Relaxed structures: MgCu2

Biaxial strain was applied to MgCu2 in the (111) plane. Positive strain is tensile. The atoms and the rest of the lattice relaxed, so that the only stress is the imposed one.

MgCu2 (Fd-3m), -0.75% biaxial strain in the (111) plane, relaxed in PBEsol (VASP):
{"group": "R-3m", "cell": {"a": 4.872, "c": 12.092}, "sites": [["Cu", "3b", 0, 0, 0.5], ["Cu", "9e", 0, 0.5, 0], ["Mg", "6c", 0, 0, 0.1247]]}

MgCu2 (Fd-3m), -1.5% biaxial strain in the (111) plane, relaxed in PBEsol (VASP):
{"group": "R-3m", "cell": {"a": 4.835, "c": 12.158}, "sites": [["Cu", "3a", 0, 0, 0], ["Cu", "9d", 0, 0.5, 0.5], ["Mg", "6c", 0, 0, 0.3757]]}

MgCu2 (Fd-3m), -2.25% biaxial strain in the (111) plane, relaxed in PBEsol (VASP):
{"group": "R-3m", "cell": {"a": 4.798, "c": 12.223}, "sites": [["Cu", "3b", 0, 0, 0.5], ["Cu", "9e", 0, 0.5, 0], ["Mg", "6c", 0, 0, 0.1239]]}

MgCu2 (Fd-3m), -2.25% biaxial strain in the (111) plane, other dimensions held, relaxed in PBEsol (VASP):
{"group": "R-3m", "cell": {"a": 4.798, "c": 12.023}, "sites": [["Cu", "3b", 0, 0, 0.5], ["Cu", "9e", 0, 0.5, 0], ["Mg", "6c", 0, 0, 0.1244]]}
